SnTeSe4 (C2/m)

SnTeSe4 was derived from HfTeSe4 (C2/m) by replacing Hf by Sn.

How was it computed?
We optimised the atoms and lattice with plane-wave r2SCAN+D3(BJ) in VASP, keeping the symmetry. For comparison we relaxed it with the hybrid HSE06+D3(BJ) (VASP) and rev-vdW-DF2 (VASP).

Computing times, on virtual CPUs of a shared Intel Xeon server
Method | k-points | One run
r2SCAN+D3(BJ) (VASP) | 7×5×7 | not given
r2SCAN+D3(BJ) (GPAW) | 7×5×7 | 5.2 min on 4 CPUs
rev-vdW-DF2 (VASP) | 7×5×7 | not given
MS2 (VASP) | 7×5×7 | not given
mTASK (VASP) | 7×5×7 | not given
HSE03 (VASP) | 4×3×4 | not given
HSE06+D3(BJ) (VASP) | 4×3×4 | not given
RPA@r2SCAN (VASP) | n/a | not given
One run is the wall time to compute the 6-atom cell from scratch, at fixed geometry with those k-points, plus any analysis of its bands, orbitals and charges, which differs between methods. Semilocal runs correct the energies, forces and stresses of HSE03 (VASP) and HSE06+D3(BJ) (VASP) for a coarse k-mesh, and a single run's time leaves them out. The RPA's time for a cell covers about twenty starts of its program, on the primitive cell and several k-meshes, which count as one run.

Spin-orbit coupling is left out of the properties listed below, though the crystal holds Te. HSE06+D3(BJ) (VASP): In tests on layered crystals, this functional made a layer's own lattice about 1% too small, and put the layers about 3% too close. The HSE06+D3(BJ) k-mesh is coarse, which can put its gap about 0.05 eV off.

Where are the atoms?
data_SnTeSe4
_symmetry_space_group_name_H-M 'C2/m'
_symmetry_Int_Tables_number 12
_cell_length_a 14.091
_cell_length_b 3.885
_cell_length_c 6.711
_cell_angle_alpha 90
_cell_angle_beta 118.39
_cell_angle_gamma 90
loop_
_atom_site_label
_atom_site_fract_x
_atom_site_fract_y
_atom_site_fract_z
Se1 0.1324 0 0.4563
Se2 0.371 0 0.0281
Te1 0 0.5 0.5
Sn1 0 0 0

Sn has 6 Se at 2.73 Å; Te has 6 Se at 2.80 Å.

What does the calculation predict?
Property | r2SCAN+D3(BJ) | HSE06+D3(BJ) | rev-vdW-DF2
Band gap (eV) | 0.38 | 0.50 | 0.06
Formation energy (eV/atom) | −0.212 | −0.201 | −0.173
Volume per atom (Å³) | 26.94 | 24.98 | 26.75
Bulk modulus (GPa) | 31 | n/a | 31
Harmonic-mean electron mass (m_e) | 0.305 | 0.240 | n/a
Harmonic-mean hole mass (m_e) | 0.42 | 0.33 | n/a

In r2SCAN+D3(BJ) the gap is indirect; the valence edge is mainly Se p; the conduction edge is mainly Se p and Sn s. mTASK in the program VASP disagrees on the band gap, giving 0.79 eV.

What is known of its stability?
At 0 K, rev-vdW-DF2 finds no imaginary vibration at the zone centre. The RPA's numerical error is about 5 meV per atom in a crystal with a clear gap and 15 in one without, or at times three times that, so it doesn't resolve smaller differences. In RPA@r2SCAN (VASP), at the r2SCAN+D3(BJ) geometry, this crystal's formation energy from the elements is −0.179 eV/atom.